Relaxed structures: Ga2AlPAs2

One point defect at a time was put into Ga2AlPAs2: Ga-on-Al antisite; Al-on-Ga antisite; P-on-As antisite. The perfect cell has 30 atoms. Its lattice was held, and the atoms relaxed.

A neutral Ga-on-Al antisite in Ga2AlPAs2 (Imm2), 30-atom cell, relaxed in PBEsol (VASP):
30
Lattice="-5.9373 -5.9339 -2.7948 5.9373 -5.9339 2.7948 -7.9164 0 5.5896" pbc="T T T"
Ga -5.938 -5.934 -2.731
P -7.909 -5.934 -1.401
P -3.966 -5.934 -1.401
Ga -3.96 -7.859 -0.034
Ga -3.96 -4.009 -0.034
As -5.938 -7.906 1.399
As -1.98 -7.904 1.398
As 1.979 -7.906 1.399
As -5.938 -3.961 1.399
As -1.98 -3.963 1.398
As 1.979 -3.962 1.399
Ga -5.936 -9.943 2.763
Ga -1.977 -9.942 2.759
Ga -5.936 -1.925 2.763
Ga -1.977 -1.926 2.759
Al -9.9 -5.934 2.863
Al -5.94 -5.934 2.863
Al -1.977 -5.934 2.864
Al 1.984 -5.934 2.862
As -7.916 -9.897 4.193
As -3.956 -9.897 4.193
P -7.919 -5.934 4.191
P -3.959 -5.934 4.189
P 0.004 -5.934 4.19
As -7.916 -1.97 4.193
As -3.956 -1.971 4.193
Ga -7.917 -7.861 5.558
Ga -3.959 -7.86 5.556
Ga -7.917 -4.006 5.558
Ga -3.959 -4.008 5.556

A neutral Al-on-Ga antisite in Ga2AlPAs2 (Imm2), 30-atom cell, relaxed in PBEsol (VASP):
30
Lattice="-5.9373 -5.9339 -2.7948 5.9373 -5.9339 2.7948 -7.9164 0 5.5896" pbc="T T T"
Al -5.935 -5.935 -2.726
P -3.957 -5.932 -1.399
Ga -3.959 -7.859 -0.034
Ga -3.96 -4.006 -0.031
As -5.937 -7.906 1.398
As -1.981 -7.906 1.397
As 1.978 -7.905 1.4
As -5.939 -3.963 1.398
As -1.978 -3.962 1.397
As 1.979 -3.964 1.401
P -1.978 -0.002 1.394
Ga -5.939 -9.943 2.76
Ga -1.978 -9.943 2.759
Ga -5.936 -1.927 2.764
Ga -1.978 -1.928 2.762
Al -9.895 -5.934 2.861
Al -5.939 -5.933 2.861
Al -1.979 -5.933 2.86
Al 1.977 -5.935 2.865
As -7.916 -9.896 4.194
As -3.958 -9.899 4.189
P -7.917 -5.933 4.19
P -3.958 -5.929 4.187
P -0.002 -5.935 4.191
As -7.915 -1.971 4.195
As -3.957 -1.972 4.194
Ga -7.918 -7.859 5.558
Al -3.958 -7.861 5.554
Ga -7.914 -4.006 5.557
Ga -3.958 -4.005 5.559

A neutral P-on-As antisite in Ga2AlPAs2 (Imm2), 30-atom cell, relaxed in PBEsol (VASP):
30
Lattice="-5.9373 -5.9339 -2.7948 5.9373 -5.9339 2.7948 -7.9164 0 5.5896" pbc="T T T"
P -3.971 -5.939 -1.408
Ga -3.955 -7.861 -0.033
Ga -3.971 -4.006 -0.035
Al -0.001 -0.052 0.028
As -5.947 -7.904 1.391
As -1.971 -7.906 1.402
As 1.999 -7.905 1.394
As -5.942 -3.959 1.415
As -1.975 -3.959 1.378
As 1.966 -3.959 1.391
Ga -1.969 -9.952 2.756
Ga -5.935 -9.93 2.769
Ga -5.99 -1.928 2.8
Ga -1.999 -1.929 2.752
Al -9.896 -5.933 2.865
Al -5.931 -5.942 2.87
Al -1.97 -5.926 2.86
Al 1.966 -5.937 2.864
As -7.915 -9.904 4.199
As -3.945 -9.891 4.198
P -7.915 -5.919 4.191
P -3.944 -5.942 4.2
P -0.006 -5.938 4.212
P 3.961 -5.941 4.171
P -7.915 -1.971 4.19
As -3.978 -1.973 4.196
Ga -7.916 -3.95 5.517
Ga -7.906 -7.855 5.559
Ga -3.899 -7.863 5.589
Ga -3.958 -4.008 5.562
